Computed properties of Ba5Pb3O8 (I4mm)

Ba5Pb3O8 was built from PbO (P4/nmm) by replacing 62.5% of the Pb by Ba in an ordered pattern.

How was it computed?
HSE06+D3: hybrid DFT (VASP), gave the structure
r2SCAN+D3(BJ): meta-GGA DFT (VASP), relaxed for itself
SevenNet-0+D3(BJ): machine-learned potential, relaxed for itself

Computing times, on virtual CPUs of a shared Intel Xeon server
Method | k-points | One run
HSE06+D3 (VASP) | 2×2×2 | 5.7 min on 12 CPUs
r2SCAN+D3(BJ) (VASP) | 4×4×4 | 4 min on 4 CPUs
r2SCAN (VASP) | 4×4×4 | 7.6 min on 2 CPUs
mTASK (VASP) | 4×4×4 | 5.3 min on 2 CPUs
B3PW91 (VASP) | 2×2×2 | 3.6 min on 8 CPUs
SevenNet-0+D3(BJ) | n/a | under 1 s on 1 CPU
One run is the wall time to compute the 16-atom cell from scratch, at fixed geometry with those k-points, plus any analysis of its bands, orbitals and charges, which differs between methods. Semilocal runs correct the energies, forces and stresses of HSE06+D3 (VASP) for a coarse k-mesh, and a single run's time leaves them out.

The cell's proportions changed by 47% as it relaxed. A machine-learned potential finds that this structure, once disturbed, distorts and gains at least 78 meV per atom. Spin-orbit coupling is left out of the properties listed below, though the crystal holds Pb. HSE06+D3 (VASP): In tests on layered crystals, this functional mostly had a layer's own lattice within 1%, but put the layers 2 to 3% too far apart. The HSE06+D3 k-mesh is coarse, which can put its gap about 0.05 eV off.

What does the calculation predict?
Property | Method and value
Band gap (eV) | HSE06+D3 gives 2.79, r2SCAN+D3(BJ) gives 2.20
Formation energy (eV/atom) | r2SCAN+D3(BJ) gives −2.226, SevenNet-0+D3(BJ) gives −2.035
Volume per atom (Å³) | HSE06+D3 gives 19.65, r2SCAN+D3(BJ) gives 19.36, SevenNet-0+D3(BJ) gives 19.56
Harmonic-mean electron mass (m_e) | r2SCAN+D3(BJ) gives 2.302

In HSE06+D3 the gap is nearly direct in this ordered cell; the valence edge is mainly O p; the conduction edge is mainly Pb p and O p.

What is known of its stability?
At 0 K, SevenNet-0+D3(BJ) finds it unstable, with imaginary vibration at the zone centre (down to 36i cm⁻¹).

Where are the atoms?
data_Ba5Pb3O8
_symmetry_space_group_name_H-M 'I4mm'
_symmetry_Int_Tables_number 107
_cell_length_a 8.941
_cell_length_b 8.941
_cell_length_c 7.866
_cell_angle_alpha 90
_cell_angle_beta 90
_cell_angle_gamma 90
loop_
_atom_site_label
_atom_site_fract_x
_atom_site_fract_y
_atom_site_fract_z
O1 0 0.2422 0.2598
O2 0 0.2599 0.7672
Ba1 0.2542 0.2542 0.0997
Ba2 0 0 0.8895
Pb1 0 0 0.3716
Pb2 0 0.5 0.3659